Cd5MgS4Se2 (P-3m1)

Cd5MgS4Se2 was built from Pb5SnS4Se2 (P-3m1; itself made from PbS by substitution) by replacing Pb by Cd, then replacing Sn by Mg.

Method
r2SCAN: meta-GGA DFT (our DFT code), gave the structure
HSE06: hybrid DFT (our DFT code), relaxed for itself
PBEsol: plane-wave DFT (our DFT code), relaxed for itself

Computing times, on virtual CPUs of a shared Intel Xeon server
Method | k-points | One run
r2SCAN (our DFT code) | 10×10×2 | 3.3 min on 1 CPU
PBEsol (our DFT code) | 10×10×2 | 2.2 min on 1 CPU
SCAN+rVV10 (VASP) | 10×10×2 | not given
HSE06 (our DFT code) | 10×10×2 | 1.9 min on 12 CPUs
HISS (our DFT code) | 10×10×2 | 1.8 min on 12 CPUs
One run is the wall time to compute the 12-atom cell from scratch, at fixed geometry with those k-points, plus any analysis of its bands, orbitals and charges, which differs between methods.

The formation energy's elemental references include the S8 molecule. The density of states is a broadened average over interpolated bands, and can be 20% or more from the value at the Fermi level itself.

Structure
{"space_group": "P-3m1 (No. 164)", "abc_angstrom": [3.883, 3.883, 19.068], "angles": [90, 90, 120], "sites": [["S", "2c", 0, 0, 0.2405], ["S", "2d", 0.6667, 0.3333, 0.0755], ["Se", "2d", 0.3333, 0.6667, 0.4114], ["Mg", "1a", 0, 0, 0], ["Cd", "2d", 0.6667, 0.3333, 0.3228], ["Cd", "2d", 0.3333, 0.6667, 0.1585], ["Cd", "1b", 0, 0, 0.5]]}

Properties
Property | r2SCAN | HSE06 | PBEsol
Band gap (eV) | 0.33 | 0.69 | 0.00
Formation energy (eV/atom) | −0.857 | −0.778 | −0.673
Volume per atom (Å³) | 20.75 | 20.72 | 20.17
Bulk modulus (GPa) | n/a | n/a | 78
Density of states within 0.4 eV of E_F (states/eV per atom) | n/a | n/a | 0.12
Shear modulus (GPa) | n/a | n/a | 37

In r2SCAN the valence edge is mainly Se p; the conduction edge is mainly Cd s. The hybrid HISS in our DFT code disagrees on the band gap, giving 1.07 eV.

Stability
At 0 K, r2SCAN finds no imaginary vibration at the zone centre.